Computed properties of Cd2SnHg3Te6 (Cm)

The starting structure is that of HgTe (Fm-3m), with 1/3 of the Hg replaced by Cd and 1/6 of the Hg replaced by Sn in one ordered arrangement.

Method
The geometry is from r2SCAN (VASP, 450 eV cutoff) under symmetry constraints. Values from PBEsol (VASP) follow a separate relaxation.

Computing times, on virtual CPUs of a shared Intel Xeon server
Method | k-points | One run
r2SCAN (VASP) | 7×7×7 | 5.3 min on 16 CPUs
PBEsol (VASP) | 7×7×7 | 2.6 min on 12 CPUs
One run is the wall time to compute the 12-atom cell from scratch, at fixed geometry with those k-points, plus any analysis of its bands, orbitals and charges, which differs between methods.

A machine-learned potential finds that this structure, once disturbed, distorts and gains at least 48 meV per atom. The density of states is a broadened average over interpolated bands, and can be 20% or more from the value at the Fermi level itself.

Structure
{"space_group": "Cm (No. 8)", "abc_angstrom": [14.408, 4.329, 12.303], "angles": [90, 115.53, 90], "sites": [["Cd", "2a", 0.3318, 0, 0.6653], ["Cd", "2a", 0.6633, 0, 0.8303], ["Sn", "2a", 0.3341, 0, 0.1634], ["Te", "2a", 0.9968, 0, 0.7522], ["Te", "2a", 0.332, 0, 0.4164], ["Te", "2a", 0.0045, 0, 0.2498], ["Te", "2a", 0.6707, 0, 0.0779], ["Te", "2a", 0.3299, 0, 0.9164], ["Te", "2a", 0.6698, 0, 0.5934], ["Hg", "2a", 0.9935, 0, 0.995], ["Hg", "2a", 0.0006, 0, 0.5015], ["Hg", "2a", 0.6729, 0, 0.3383]]}

Properties
Property | Method and value
Formation energy (eV/atom) | r2SCAN gives −0.218, PBEsol gives −0.178
Volume per atom (Å³) | r2SCAN gives 28.85, PBEsol gives 27.67
Density of states within 0.4 eV of E_F (states/eV per atom) | r2SCAN gives 0.32, PBEsol gives 0.37

It has no band gap in r2SCAN, and the states at the Fermi level are mainly Te p.

Stability
At 0 K, the machine-learned potential PET-OMAD-S finds no imaginary vibration in a supercell of 24 atoms.